Relaxed structures: Si3N4

In Si3N4, one Si atom in 12 (site 1 of 2) was replaced by Al, Ga or Ce. All runs used one cell of 28 atoms, in which the atoms and the lattice relaxed.

Al substituting for Si (site 1 of 2) in Si3N4 (P31c), 1 in 12, spin-polarized, relaxed in PBEsol (VASP):
28
Lattice="0.0249 0.0045 5.6414 7.8332 -0.012 0.0341 -3.927 6.7825 -0.0117" pbc="T T T"
N 0.085 4.547 0.766
Si 1.377 3.48 1.12
Al -1.6 3.878 1.083
Si 0.231 6.22 1.107
N -1.165 2.09 1.324
N -1.443 6.73 1.326
N 2.679 4.639 1.357
N 1.042 6.483 2.649
Si -0.304 1.721 2.749
N 1.185 2.641 2.659
N -2.222 4.471 2.712
Si 2.575 5.64 2.774
Si -2.258 6.171 2.78
N -3.908 6.776 2.778
N 3.921 2.262 3.614
Si 4.163 0.573 3.94
Si 2.336 2.913 3.94
Si 5.279 3.308 3.954
N 2.502 0.058 4.157
N 6.569 2.117 4.168
N 2.649 4.622 4.166
N 5.029 4.123 5.443
N 4.973 0.328 5.48
N 1.738 2.332 5.49
Si 1.681 0.587 5.599
Si 6.522 1.129 5.61
Si 3.604 5.04 5.575
N 3.933 6.765 5.586

Ga substituting for Si (site 1 of 2) in Si3N4 (P31c), 1 in 12, spin-polarized, relaxed in PBEsol (VASP):
28
Lattice="0.0299 0.0125 5.6537 7.8348 -0.0169 0.041 -3.932 6.8061 -0.0056" pbc="T T T"
N 0.112 4.574 0.767
Si 1.385 3.488 1.133
Ga -1.613 3.884 1.086
Si 0.229 6.25 1.122
N -1.15 2.061 1.329
N -1.443 6.763 1.344
N 2.68 4.659 1.369
N 1.189 2.651 2.672
N 1.041 6.51 2.665
Si -0.295 1.724 2.762
N -2.232 4.507 2.75
Si 2.574 5.663 2.788
Si -2.259 6.207 2.8
N -3.911 6.803 2.795
N 3.922 2.269 3.621
Si 4.166 0.579 3.952
Si 2.338 2.926 3.958
Si 5.277 3.31 3.967
N 2.506 0.067 4.174
N 6.573 2.125 4.183
N 2.641 4.64 4.18
N 4.999 4.133 5.443
N 4.978 0.338 5.494
N 1.746 2.346 5.511
Si 1.689 0.598 5.619
Si 6.531 1.128 5.62
Si 3.592 5.07 5.588
N 3.937 6.79 5.605

Ce substituting for Si (site 1 of 2) in Si3N4 (P31c), 1 in 12, relaxed in PBEsol (VASP):
28
Lattice="0.126 0.0218 5.7015 8.0127 0.041 0.1729 -3.9708 6.7541 -0.0606" pbc="T T T"
Si 1.67 0.565 0.041
Ce -1.492 4.092 0.613
N 0.49 4.689 0.843
Si 0.393 6.348 1.232
Si 1.609 3.476 1.274
N -1.089 2.023 1.356
N -1.388 6.647 1.359
N 2.918 4.63 1.514
N -2.224 4.459 2.717
Si -0.236 1.724 2.801
N 1.281 2.634 2.781
N 1.213 6.567 2.757
N -3.881 6.757 2.806
Si 2.758 5.695 2.881
Si -2.241 6.142 2.864
N 3.984 2.222 3.61
Si 5.349 3.246 3.921
Si 4.305 0.592 4.105
Si 2.443 2.952 4.066
N 2.663 4.686 4.283
N -1.319 6.716 4.271
N 6.773 2.23 4.359
N 4.896 3.984 5.394
N 1.92 2.338 5.648
N 5.178 0.489 5.655
Si 3.674 5.103 5.661
N 4.17 6.788 5.735
Si 6.792 1.185 5.804
